Relaxed structures: Ti6GaN

In Ti6GaN, every Ti atom was replaced by V, Zr or Hf. Each began in the structure of Ti6GaN, and the atoms and the lattice relaxed within its symmetry.

Ti6GaN (R-3), relaxed in PBEsol (VASP):
{"group": "R-3", "cell": {"a": 7.699, "c": 6.913}, "sites": [["Ga", "3a", 0, 0, 0], ["N", "3b", 0, 0, 0.5], ["Ti", "18f", 0.0782, 0.251, 0.6613]]}

V6GaN (R-3), relaxed in PBEsol (VASP):
{"group": "R-3", "cell": {"a": 7.181, "c": 6.609}, "sites": [["Ga", "3a", 0, 0, 0], ["N", "3b", 0, 0, 0.5], ["V", "18f", 0.0667, 0.25, 0.6696]]}

Zr6GaN (R-3), relaxed in PBEsol (VASP):
{"group": "R-3", "cell": {"a": 8.371, "c": 7.58}, "sites": [["Ga", "3a", 0, 0, 0], ["N", "3b", 0, 0, 0.5], ["Zr", "18f", 0.0758, 0.25, 0.6607]]}

Hf6GaN (R-3), relaxed in PBEsol (VASP):
{"group": "R-3", "cell": {"a": 8.268, "c": 7.47}, "sites": [["Ga", "3a", 0, 0, 0], ["Hf", "18f", 0.0734, 0.2502, 0.6615], ["N", "3b", 0, 0, 0.5]]}

Zr6GaN (R-3), held on the lattice of Ti6GaN, relaxed in r2SCAN (VASP):
{"group": "R-3", "cell": {"a": 7.79, "c": 6.956}, "sites": [["Ga", "3a", 0, 0, 0], ["N", "3b", 0, 0, 0.5], ["Zr", "18f", 0.0622, 0.2502, 0.6716]]}

Zr6GaN (R-3), held on the lattice of Ti6GaN, relaxed in PBEsol (VASP):
{"group": "R-3", "cell": {"a": 7.699, "c": 6.913}, "sites": [["Ga", "3a", 0, 0, 0], ["N", "3b", 0, 0, 0.5], ["Zr", "18f", 0.0552, 0.2481, 0.6742]]}
